Relaxed structures: Y2RhSi2

Films of Y2RhSi2 with (100) faces were cut to different thicknesses. Each has the bulk's composition, and bare surfaces. Indices refer to the conventional cell of the ordered crystal (P4/mbm). The in-plane lattice was held at the bulk's, and all atoms relaxed.

Y2RhSi2 (P4/mbm), relaxed in PBEsol (GPAW):
{"group": "P4/mbm", "cell": {"a": 6.504, "c": 4.403}, "sites": [["Rh", "2b", 0, 0, 0.5], ["Si", "4h", 0.1337, 0.3663, 0.5], ["Y", "4g", 0.1745, 0.6745, 0]]}

The (100) surface of Y2RhSi2 (P4/mbm), 6.5 Å film, relaxed in r2SCAN (VASP):
10
Lattice="6.5613 0 0 0 4.4407 0 0 0 18.5122" pbc="T T F"
Y 4.938 0 6.606
Si 0.967 2.22 6.627
Rh 3.273 2.22 7.731
Y 1.429 0 8.416
Si 5.796 2.22 8.393
Y 4.71 0 10.096
Si 2.515 2.22 10.119
Rh 6.554 2.22 10.781
Y 1.657 0 11.906
Si 4.247 2.22 11.885

The (100) surface of Y2RhSi2 (P4/mbm), 6.5 Å film, relaxed in PBEsol (GPAW):
10
Lattice="6.5042 0 0 0 4.403 0 0 0 18.5122" pbc="T T F"
Y 4.881 0 6.635
Si 0.977 2.202 6.641
Rh 3.252 2.202 7.739
Y 1.401 0 8.446
Si 5.749 2.202 8.402
Y 4.653 0 10.066
Si 2.497 2.202 10.11
Rh 0 2.202 10.773
Y 1.629 0 11.877
Si 4.229 2.202 11.872

The (100) surface of Y2RhSi2 (P4/mbm), 9.7 Å film, relaxed in r2SCAN (VASP):
15
Lattice="6.5613 0 0 0 4.4407 0 0 0 21.7584" pbc="T T F"
Y 5.042 0 6.505
Si 1.007 2.22 6.553
Rh 3.344 2.22 7.701
Y 1.443 0 8.323
Si 5.827 2.22 8.366
Y 4.698 0 9.905
Si 2.434 2.22 9.987
Rh 0 2.22 10.879
Si 4.127 2.22 11.772
Y 1.863 0 11.854
Y 5.118 0 13.436
Si 0.734 2.22 13.392
Rh 3.217 2.22 14.057
Si 5.555 2.22 15.206
Y 1.52 0 15.253

The (100) surface of Y2RhSi2 (P4/mbm), 9.7 Å film, relaxed in PBEsol (GPAW):
15
Lattice="6.5042 0 0 0 4.403 0 0 0 21.7584" pbc="T T F"
Y 4.962 0 6.563
Si 1.034 2.202 6.594
Rh 3.319 2.202 7.718
Y 1.408 0 8.382
Si 5.789 2.202 8.396
Y 4.639 0 9.903
Si 2.403 2.202 9.995
Rh 0 2.202 10.879
Si 4.101 2.202 11.763
Y 1.865 0 11.855
Y 5.096 0 13.377
Si 0.716 2.202 13.362
Rh 3.185 2.202 14.041
Y 1.542 0 15.195
Si 5.47 2.202 15.164

The (100) surface of Y2RhSi2 (P4/mbm), 13.0 Å film, relaxed in r2SCAN (VASP):
20
Lattice="6.5613 0 0 0 4.4407 0 0 0 25.0046" pbc="T T F"
Y 5.032 0 6.437
Si 0.969 2.22 6.491
Rh 3.342 2.22 7.654
Y 1.424 0 8.255
Si 5.815 2.22 8.316
Y 4.642 0 9.817
Si 2.372 2.22 9.926
Rh 6.526 2.22 10.832
Si 4.054 2.22 11.742
Y 1.912 0 11.806
Y 5.192 0 13.199
Si 0.774 2.22 13.263
Rh 3.246 2.22 14.172
Si 5.652 2.22 15.078
Y 1.362 0 15.188
Y 4.705 0 16.749
Si 2.534 2.22 16.688
Rh 0.061 2.22 17.35
Si 4.249 2.22 18.513
Y 1.751 0 18.567

The (100) surface of Y2RhSi2 (P4/mbm), 13.0 Å film, relaxed in PBEsol (GPAW):
20
Lattice="6.5042 0 0 0 4.403 0 0 0 25.0046" pbc="T T F"
Y 4.949 0 6.523
Si 1.003 2.202 6.559
Rh 3.306 2.202 7.687
Y 1.386 0 8.336
Si 5.775 2.202 8.367
Y 4.589 0 9.84
Si 2.348 2.202 9.954
Rh 6.469 2.202 10.849
Y 1.914 0 11.826
Si 4.033 2.202 11.754
Y 5.166 0 13.179
Si 0.781 2.202 13.251
Rh 3.217 2.202 14.156
Si 5.6 2.202 15.05
Y 1.337 0 15.164
Si 2.523 2.202 16.637
Y 4.638 0 16.669
Rh 0.054 2.202 17.318
Si 4.255 2.202 18.445
Y 1.697 0 18.482
